Relaxed structures: AlZrTaO6

Films of AlZrTaO6 with (100) faces were cut to different thicknesses. Each has the bulk's composition, and bare surfaces. The in-plane lattice was held at the bulk's, and all atoms relaxed.

AlZrTaO6 (P42nm), relaxed in r2SCAN+D3(BJ)-ATM:
{"group": "P4_2nm", "cell": {"a": 4.66, "c": 9.162}, "sites": [["Al", "2a", 0, 0, 0.6658], ["O", "4c", 0.185, 0.815, 0.5057], ["O", "4c", 0.1975, 0.8025, 0.8209], ["O", "4c", 0.2047, 0.7953, 0.1764], ["Ta", "2a", 0, 0, 0.3317], ["Zr", "2a", 0, 0, 0.9966]]}

The (100) surface of AlZrTaO6 (P42nm), 4.7 Å film, relaxed in HSE06:
18
Lattice="4.6635 0 0 0 9.1556 0 0 0 17.2373" pbc="T T F"
O 3.106 2.917 6.38
O 3.045 6.278 6.557
O 3.121 9.103 6.651
Zr 2.545 4.62 7.345
Ta 2.555 1.502 7.484
Al 2.575 7.654 7.609
O 1.278 2.96 8.152
O 1.361 6.228 8.314
O 1.401 9.093 8.337
O 3.693 1.65 8.924
O 3.732 4.515 8.901
O 3.609 7.538 9.085
Al 0.244 3.077 9.628
Ta 0.223 6.08 9.753
Zr 0.214 0.042 9.892
O 0.789 4.525 10.586
O 0.713 1.7 10.68
O 0.775 7.495 10.857

The (100) surface of AlZrTaO6 (P42nm), 4.7 Å film, relaxed in PBEsol:
18
Lattice="4.6668 0 0 0 9.1523 0 0 0 17.2373" pbc="T T F"
O 3.129 2.917 6.386
O 3.064 6.272 6.558
O 3.138 9.102 6.656
Zr 2.548 4.612 7.349
Ta 2.556 1.505 7.494
Al 2.57 7.651 7.608
O 1.263 2.96 8.138
O 1.349 6.231 8.288
O 1.383 9.087 8.316
O 3.683 1.655 8.949
O 3.717 4.511 8.921
O 3.597 7.536 9.1
Al 0.237 3.075 9.63
Ta 0.222 6.082 9.743
Zr 0.214 0.036 9.888
O 0.805 4.526 10.581
O 0.731 1.696 10.679
O 0.795 7.493 10.851

The (100) surface of AlZrTaO6 (P42nm), 4.7 Å film, relaxed in r2SCAN:
18
Lattice="4.6686 0 0 0 9.1751 0 0 0 17.2373" pbc="T T F"
O 3.127 2.917 6.381
O 3.065 6.298 6.564
O 3.14 9.12 6.668
Zr 2.546 4.628 7.338
Ta 2.557 1.507 7.489
Al 2.572 7.671 7.616
O 1.263 2.963 8.139
O 1.348 6.252 8.294
O 1.389 9.107 8.328
O 3.683 1.664 8.943
O 3.724 4.519 8.909
O 3.598 7.55 9.099
Al 0.238 3.084 9.622
Ta 0.223 6.094 9.748
Zr 0.212 0.041 9.899
O 0.806 4.533 10.57
O 0.731 1.71 10.674
O 0.793 7.505 10.856

The (100) surface of AlZrTaO6 (P42nm), 4.7 Å film, relaxed in r2SCAN+D3(BJ)-ATM:
18
Lattice="4.6584 0 0 0 9.1614 0 0 0 17.2373" pbc="T T F"
O 3.126 2.913 6.383
O 3.066 6.289 6.566
O 3.141 9.106 6.671
Zr 2.539 4.621 7.339
Ta 2.551 1.504 7.49
Al 2.565 7.66 7.616
O 1.254 2.959 8.134
O 1.34 6.244 8.287
O 1.381 9.093 8.322
O 3.669 1.663 8.95
O 3.71 4.512 8.916
O 3.583 7.54 9.104
Al 0.236 3.079 9.621
Ta 0.222 6.085 9.747
Zr 0.21 0.041 9.899
O 0.812 4.525 10.566
O 0.737 1.708 10.672
O 0.796 7.493 10.854

The (100) surface of AlZrTaO6 (P42nm), 7.0 Å film, relaxed in HSE06:
27
Lattice="4.6635 0 0 0 9.1556 0 0 0 19.5707" pbc="T T F"
O 2.863 2.948 6.379
O 2.919 6.25 6.517
O 3.078 9.145 6.634
Zr 2.394 4.651 7.4
Ta 2.45 1.505 7.505
Al 2.436 7.66 7.527
O 1.319 9.088 8.23
O 1.224 2.944 8.347
O 1.275 6.219 8.323
O 3.699 1.631 8.898
O 3.749 4.53 8.904
O 3.649 7.543 8.918
Al 0 3.06 9.785
Ta 0 6.073 9.785
Zr 0 9.13 9.785
O 0.964 1.631 10.673
O 0.914 4.53 10.667
O 1.015 7.543 10.653
O 3.439 2.944 11.223
O 3.389 6.219 11.248
O 3.344 9.088 11.341
Al 2.228 7.66 12.044
Ta 2.213 1.505 12.066
Zr 2.27 4.651 12.171
O 1.585 9.145 12.936
O 1.745 6.25 13.054
O 1.801 2.948 13.191

The (100) surface of AlZrTaO6 (P42nm), 7.0 Å film, relaxed in PBEsol:
27
Lattice="4.6668 0 0 0 9.1523 0 0 0 19.5707" pbc="T T F"
O 2.865 2.947 6.371
O 2.939 6.244 6.516
O 3.095 9.138 6.639
Zr 2.397 4.642 7.401
Ta 2.451 1.505 7.507
Al 2.425 7.653 7.525
O 1.296 9.088 8.207
O 1.22 2.945 8.345
O 1.26 6.225 8.301
O 3.696 1.633 8.907
O 3.743 4.528 8.91
O 3.632 7.54 8.936
Al 0 3.06 9.785
Ta 0 6.073 9.785
Zr 0 9.127 9.785
O 1.035 7.54 10.634
O 0.97 1.633 10.664
O 0.924 4.528 10.661
O 3.447 2.945 11.226
O 3.406 6.225 11.27
O 3.371 9.088 11.363
Al 2.241 7.653 12.046
Ta 2.216 1.505 12.063
Zr 2.27 4.642 12.17
O 1.572 9.138 12.932
O 1.728 6.244 13.055
O 1.801 2.947 13.2

The (100) surface of AlZrTaO6 (P42nm), 7.0 Å film, relaxed in r2SCAN:
27
Lattice="4.6686 0 0 0 9.1751 0 0 0 19.5707" pbc="T T F"
O 2.878 2.949 6.374
O 2.937 6.269 6.517
O 3.102 9.162 6.645
Zr 2.396 4.659 7.394
Ta 2.456 1.507 7.504
Al 2.435 7.676 7.528
O 1.31 9.104 8.214
O 1.217 2.95 8.342
O 1.266 6.242 8.308
O 3.695 1.641 8.909
O 3.746 4.537 8.912
O 3.638 7.555 8.927
Al 0 3.067 9.785
Ta 0 6.086 9.785
Zr 0 9.148 9.785
O 1.031 7.555 10.644
O 0.974 1.641 10.662
O 0.923 4.537 10.658
O 3.452 2.95 11.229
O 3.403 6.242 11.262
O 3.358 9.104 11.356
Al 2.233 7.676 12.043
Ta 2.213 1.507 12.066
Zr 2.272 4.659 12.177
O 1.567 9.162 12.925
O 1.731 6.269 13.054
O 1.79 2.949 13.197

The (100) surface of AlZrTaO6 (P42nm), 7.0 Å film, relaxed in r2SCAN+D3(BJ)-ATM:
27
Lattice="4.6584 0 0 0 9.1614 0 0 0 19.5707" pbc="T T F"
O 2.877 2.944 6.375
O 2.938 6.26 6.52
O 3.103 9.146 6.651
Zr 2.39 4.651 7.394
Ta 2.449 1.504 7.505
Al 2.428 7.663 7.529
O 1.301 9.09 8.208
O 1.209 2.947 8.337
O 1.257 6.234 8.302
O 3.681 1.64 8.916
O 3.731 4.53 8.918
O 3.623 7.544 8.933
Al 0 3.063 9.785
Ta 0 6.076 9.785
Zr 0 9.135 9.785
O 1.036 7.544 10.637
O 0.978 1.64 10.655
O 0.927 4.53 10.653
O 3.45 2.947 11.234
O 3.401 6.234 11.268
O 3.357 9.09 11.363
Al 2.23 7.663 12.041
Ta 2.209 1.504 12.065
Zr 2.269 4.651 12.177
O 1.555 9.146 12.92
O 1.72 6.26 13.051
O 1.781 2.944 13.196

The (100) surface of AlZrTaO6 (P42nm), 9.3 Å film, relaxed in HSE06:
36
Lattice="4.6635 0 0 0 9.1556 0 0 0 21.9041" pbc="T T F"
O 2.977 2.946 6.382
O 2.945 6.264 6.511
O 3.109 9.143 6.606
Zr 2.46 4.645 7.383
Ta 2.527 1.504 7.494
Al 2.51 7.672 7.535
O 1.285 2.95 8.291
O 1.387 9.081 8.259
O 1.34 6.22 8.357
O 3.769 1.621 8.883
O 3.784 4.536 8.886
O 3.719 7.559 8.913
Al 0.102 3.053 9.722
Ta 0.075 6.103 9.776
Zr 0.136 9.154 9.838
O 0.885 4.521 10.628
O 0.967 1.639 10.674
O 0.999 7.523 10.757
O 3.331 2.945 11.147
O 3.298 6.217 11.23
O 3.216 9.099 11.276
Ta 2.406 1.525 12.128
Zr 2.468 4.576 12.066
Al 2.434 7.631 12.182
O 1.387 2.981 12.992
O 1.437 6.199 13.021
O 1.452 9.114 13.018
O 3.672 1.642 13.548
O 3.719 4.503 13.645
O 3.617 7.528 13.613
Al 0.178 3.094 14.369
Ta 0.196 6.082 14.41
Zr 0.128 0.068 14.521
O 0.777 4.565 15.298
O 0.614 1.687 15.393
O 0.645 7.524 15.522

The (100) surface of AlZrTaO6 (P42nm), 9.3 Å film, relaxed in PBEsol:
36
Lattice="4.6668 0 0 0 9.1523 0 0 0 21.9041" pbc="T T F"
O 2.984 2.942 6.376
O 2.965 6.256 6.505
O 3.115 9.136 6.604
Zr 2.464 4.635 7.381
Ta 2.527 1.502 7.5
Al 2.501 7.663 7.533
O 1.368 9.079 8.245
O 1.282 2.952 8.29
O 1.337 6.228 8.339
O 3.77 1.618 8.892
O 3.78 4.532 8.89
O 3.713 7.561 8.921
Al 0.099 3.054 9.725
Zr 0.144 0 9.848
Ta 0.073 6.103 9.769
O 0.892 4.522 10.628
O 0.976 1.646 10.672
O 1.013 7.517 10.756
O 3.346 2.941 11.148
O 3.31 6.222 11.232
O 3.225 9.098 11.276
Ta 2.406 1.527 12.135
Zr 2.477 4.576 12.056
Al 2.432 7.63 12.179
O 1.38 2.985 12.983
O 1.436 6.194 13.013
O 1.447 9.108 13.014
O 3.671 1.652 13.565
O 3.615 7.528 13.614
O 3.701 4.503 13.659
Al 0.168 3.087 14.371
Ta 0.194 6.078 14.404
Zr 0.13 0.058 14.523
O 0.781 4.56 15.3
O 0.631 1.679 15.399
O 0.65 7.518 15.528

The (100) surface of AlZrTaO6 (P42nm), 9.3 Å film, relaxed in r2SCAN:
36
Lattice="4.6686 0 0 0 9.1751 0 0 0 21.9041" pbc="T T F"
O 2.991 2.946 6.376
O 2.961 6.283 6.508
O 3.123 9.159 6.611
Zr 2.461 4.652 7.374
Ta 2.531 1.506 7.493
Al 2.509 7.687 7.535
O 1.379 9.095 8.248
O 1.278 2.957 8.287
O 1.337 6.244 8.346
O 3.766 1.627 8.889
O 3.78 4.544 8.89
O 3.713 7.574 8.917
Al 0.097 3.06 9.721
Ta 0.073 6.117 9.772
Zr 0.141 9.174 9.844
O 0.888 4.529 10.621
O 0.975 1.651 10.668
O 1.012 7.534 10.759
O 3.346 2.947 11.145
O 3.309 6.238 11.236
O 3.222 9.117 11.283
Ta 2.407 1.53 12.132
Zr 2.476 4.586 12.06
Al 2.431 7.648 12.183
O 1.379 2.987 12.987
O 1.432 6.214 13.015
O 1.446 9.131 13.014
O 3.671 1.657 13.558
O 3.613 7.544 13.617
O 3.713 4.508 13.656
Al 0.175 3.1 14.369
Ta 0.196 6.093 14.411
Zr 0.127 0.065 14.53
O 0.789 4.571 15.293
O 0.627 1.695 15.396
O 0.657 7.534 15.528

The (100) surface of AlZrTaO6 (P42nm), 9.3 Å film, relaxed in r2SCAN+D3(BJ)-ATM:
36
Lattice="4.6584 0 0 0 9.1614 0 0 0 21.9041" pbc="T T F"
O 2.989 2.941 6.379
O 2.964 6.272 6.512
O 3.122 9.144 6.615
Zr 2.454 4.645 7.376
Ta 2.524 1.502 7.497
Al 2.502 7.675 7.538
O 1.371 9.081 8.245
O 1.271 2.953 8.286
O 1.33 6.238 8.341
O 3.754 1.624 8.896
O 3.766 4.536 8.897
O 3.699 7.565 8.923
Al 0.095 3.055 9.723
Ta 0.072 6.108 9.772
Zr 0.142 9.16 9.846
O 0.89 4.522 10.619
O 0.978 1.65 10.665
O 1.016 7.523 10.756
O 3.345 2.942 11.148
O 3.307 6.231 11.239
O 3.219 9.103 11.286
Ta 2.401 1.527 12.132
Zr 2.471 4.579 12.058
Al 2.424 7.636 12.181
O 1.37 2.984 12.981
O 1.425 6.205 13.008
O 1.437 9.117 13.007
O 3.659 1.657 13.563
O 3.6 7.534 13.618
O 3.7 4.501 13.659
Al 0.173 3.094 14.366
Ta 0.195 6.083 14.408
Zr 0.124 0.064 14.528
O 0.793 4.563 15.289
O 0.635 1.692 15.392
O 0.66 7.522 15.525
